Relaxed structures: In5Ga2AlN8

In In5Ga2AlN8, every Al atom was replaced by B, Sc or Sb. Each began in the structure of In5Ga2AlN8, and the atoms and the lattice relaxed within its symmetry.

In5Ga2AlN8 (P3m1), relaxed in r2SCAN (VASP):
{"group": "P3m1", "cell": {"a": 3.398, "c": 22.245}, "sites": [["Al", "1b", "1/3", "2/3", 0.7469], ["Ga", "1b", "1/3", "2/3", 0.2564], ["Ga", "1b", "1/3", "2/3", 0.5026], ["In", "1b", "1/3", "2/3", 0.9993], ["In", "1c", "2/3", "1/3", 0.1323], ["In", "1c", "2/3", "1/3", 0.3786], ["In", "1c", "2/3", "1/3", 0.6249], ["In", "1c", "2/3", "1/3", 0.8664], ["N", "1b", "1/3", "2/3", 0.0961], ["N", "1b", "1/3", "2/3", 0.3431], ["N", "1b", "1/3", "2/3", 0.5893], ["N", "1b", "1/3", "2/3", 0.8305], ["N", "1c", "2/3", "1/3", 0.2304], ["N", "1c", "2/3", "1/3", 0.4766], ["N", "1c", "2/3", "1/3", 0.7233], ["N", "1c", "2/3", "1/3", 0.9632]]}

In5Ga2BN8 (P3m1), unstable to distortion according to a learned potential, relaxed in PBEsol (VASP):
{"group": "P3m1", "cell": {"a": 3.346, "c": 21.938}, "sites": [["B", "1b", "1/3", "2/3", 0.7545], ["Ga", "1b", "1/3", "2/3", 0.256], ["Ga", "1b", "1/3", "2/3", 0.5077], ["In", "1b", "1/3", "2/3", 0.9942], ["In", "1c", "2/3", "1/3", 0.13], ["In", "1c", "2/3", "1/3", 0.3816], ["In", "1c", "2/3", "1/3", 0.6334], ["In", "1c", "2/3", "1/3", 0.8583], ["N", "1b", "1/3", "2/3", 0.0909], ["N", "1b", "1/3", "2/3", 0.343], ["N", "1b", "1/3", "2/3", 0.5946], ["N", "1b", "1/3", "2/3", 0.8214], ["N", "1c", "2/3", "1/3", 0.2282], ["N", "1c", "2/3", "1/3", 0.4798], ["N", "1c", "2/3", "1/3", 0.7315], ["N", "1c", "2/3", "1/3", 0.9551]]}

In5Ga2ScN8 (P3m1), relaxed in PBEsol (VASP):
{"group": "P3m1", "cell": {"a": 3.442, "c": 22.302}, "sites": [["Ga", "1b", "1/3", "2/3", 0.2563], ["Ga", "1b", "1/3", "2/3", 0.499], ["In", "1b", "1/3", "2/3", 0.0029], ["In", "1c", "2/3", "1/3", 0.1338], ["In", "1c", "2/3", "1/3", 0.3765], ["In", "1c", "2/3", "1/3", 0.6191], ["In", "1c", "2/3", "1/3", 0.8722], ["N", "1b", "1/3", "2/3", 0.0996], ["N", "1b", "1/3", "2/3", 0.3429], ["N", "1b", "1/3", "2/3", 0.5855], ["N", "1b", "1/3", "2/3", 0.8374], ["N", "1c", "2/3", "1/3", 0.2316], ["N", "1c", "2/3", "1/3", 0.4742], ["N", "1c", "2/3", "1/3", 0.716], ["N", "1c", "2/3", "1/3", 0.9689], ["Sc", "1b", "1/3", "2/3", 0.7441]]}

In5Ga2SbN8 (P3m1), unstable to distortion according to a learned potential, relaxed in PBEsol (VASP):
{"group": "P3m1", "cell": {"a": 3.448, "c": 22.974}, "sites": [["Ga", "1b", "1/3", "2/3", 0.2561], ["Ga", "1b", "1/3", "2/3", 0.4912], ["In", "1b", "1/3", "2/3", 0.0105], ["In", "1c", "2/3", "1/3", 0.1374], ["In", "1c", "2/3", "1/3", 0.3725], ["In", "1c", "2/3", "1/3", 0.6076], ["In", "1c", "2/3", "1/3", 0.884], ["N", "1b", "1/3", "2/3", 0.1045], ["N", "1b", "1/3", "2/3", 0.3404], ["N", "1b", "1/3", "2/3", 0.5755], ["N", "1b", "1/3", "2/3", 0.8511], ["N", "1c", "2/3", "1/3", 0.2325], ["N", "1c", "2/3", "1/3", 0.4677], ["N", "1c", "2/3", "1/3", 0.7031], ["N", "1c", "2/3", "1/3", 0.978], ["Sb", "1b", "1/3", "2/3", 0.7479]]}

In5Ga2SbN8 (P3m1), held on the lattice of In5Ga2AlN8, relaxed in r2SCAN (VASP):
{"group": "P3m1", "cell": {"a": 3.398, "c": 22.243}, "sites": [["Ga", "1b", "1/3", "2/3", 0.2556], ["Ga", "1b", "1/3", "2/3", 0.4906], ["In", "1b", "1/3", "2/3", 0.0101], ["In", "1c", "2/3", "1/3", 0.1373], ["In", "1c", "2/3", "1/3", 0.3722], ["In", "1c", "2/3", "1/3", 0.6073], ["In", "1c", "2/3", "1/3", 0.8833], ["N", "1b", "1/3", "2/3", 0.1049], ["N", "1b", "1/3", "2/3", 0.3408], ["N", "1b", "1/3", "2/3", 0.5759], ["N", "1b", "1/3", "2/3", 0.8508], ["N", "1c", "2/3", "1/3", 0.2333], ["N", "1c", "2/3", "1/3", 0.4684], ["N", "1c", "2/3", "1/3", 0.7033], ["N", "1c", "2/3", "1/3", 0.978], ["Sb", "1b", "1/3", "2/3", 0.7484]]}

In5Ga2SbN8 (P3m1), held on the lattice of In5Ga2AlN8, relaxed in PBEsol (VASP):
{"group": "P3m1", "cell": {"a": 3.389, "c": 22.205}, "sites": [["Ga", "1b", "1/3", "2/3", 0.2556], ["Ga", "1b", "1/3", "2/3", 0.491], ["In", "1b", "1/3", "2/3", 0.0098], ["In", "1c", "2/3", "1/3", 0.1373], ["In", "1c", "2/3", "1/3", 0.3727], ["In", "1c", "2/3", "1/3", 0.6081], ["In", "1c", "2/3", "1/3", 0.8826], ["N", "1b", "1/3", "2/3", 0.1044], ["N", "1b", "1/3", "2/3", 0.3409], ["N", "1b", "1/3", "2/3", 0.5764], ["N", "1b", "1/3", "2/3", 0.8489], ["N", "1c", "2/3", "1/3", 0.2332], ["N", "1c", "2/3", "1/3", 0.469], ["N", "1c", "2/3", "1/3", 0.7044], ["N", "1c", "2/3", "1/3", 0.9769], ["Sb", "1b", "1/3", "2/3", 0.7486]]}
